Crystal record: Sn2Ge3STe4 (Cm)

The starting structure is that of GeTe (R3m), with 1/5 of the Te replaced by S and 2/5 of the Ge replaced by Sn in one ordered arrangement.

How was it computed?
r2SCAN: meta-GGA DFT (VASP), gave the structure
HSE06: hybrid DFT (VASP), at the r2SCAN geometry
PBEsol: plane-wave DFT (VASP), relaxed for itself

Computing times, on virtual CPUs of a shared Intel Xeon server
Method | k-points | One run
r2SCAN (VASP) | 5×5×8 | 3.9 min on 16 CPUs
PBEsol (VASP) | 5×5×8 | 2.6 min on 6 CPUs
mBJ (VASP) | 5×5×8 | 34 min on 2 CPUs
PBEsol0 (VASP) | 2×2×4 | 9.3 min on 16 CPUs
HSE06 (VASP) | 3×3×4 | 22 min on 16 CPUs
One run is the wall time to compute the 10-atom cell from scratch, at fixed geometry with those k-points, plus any analysis of its bands, orbitals and charges, which differs between methods. Semilocal runs correct the energies, forces and stresses of PBEsol0 (VASP) for a coarse k-mesh, and a single run's time leaves them out.

Spin-orbit coupling is left out of the properties listed below, though the crystal holds Te. The formation energy's elemental references include the S8 molecule. Optical values are for the mean permittivity over polarisations, from direct transitions, broadened by 0.1 eV or more, and lack excitons, local fields and phonons. They have a k-mesh of their own (8×8×12), which can leave them a few per cent off. For HSE06 they come from the transitions of r2SCAN, all moved by the difference between the direct gaps, which can jump by a few tenths of an eV where that gap changes its k-point or its bands. The onset of absorption is not the band gap. In tests on known crystals, it was typically 23% too low in PBEsol and 8% too low in r2SCAN, but 9% too high with the hybrid HSE06.

Where are the atoms?
data_Sn2Ge3STe4
_symmetry_space_group_name_H-M 'Cm'
_symmetry_Int_Tables_number 8
_cell_length_a 7.719
_cell_length_b 20.845
_cell_length_c 4.561
_cell_angle_alpha 90
_cell_angle_beta 125.4
_cell_angle_gamma 90
loop_
_atom_site_label
_atom_site_fract_x
_atom_site_fract_y
_atom_site_fract_z
S1 0.0145 0 0.3306
Ge1 0.0513 0.087 0.0005
Ge2 0.6369 0 0.0467
Sn1 0.1115 0.298 0.0106
Te1 0.1109 0.403 0.4546
Te2 0.0981 0.1892 0.4382

What is known of its stability?
At 0 K, the machine-learned potential PET-MAD-S 1.6 finds no imaginary vibration in a supercell of 20 atoms.

What does the calculation predict?
Band gap (eV): r2SCAN gives 0.57, HSE06 gives 0.80, PBEsol gives 0.20
Formation energy (eV/atom): r2SCAN gives −0.131, PBEsol gives −0.169
Volume per atom (Å³): r2SCAN gives 29.91, PBEsol gives 27.57
Onset of strong absorption (10 per μm), in eV: r2SCAN gives 1.13, HSE06 gives 1.34, PBEsol gives 0.77

In r2SCAN the gap is indirect. The hybrid PBEsol0 in the program VASP disagrees on the band gap, giving 1.30 eV.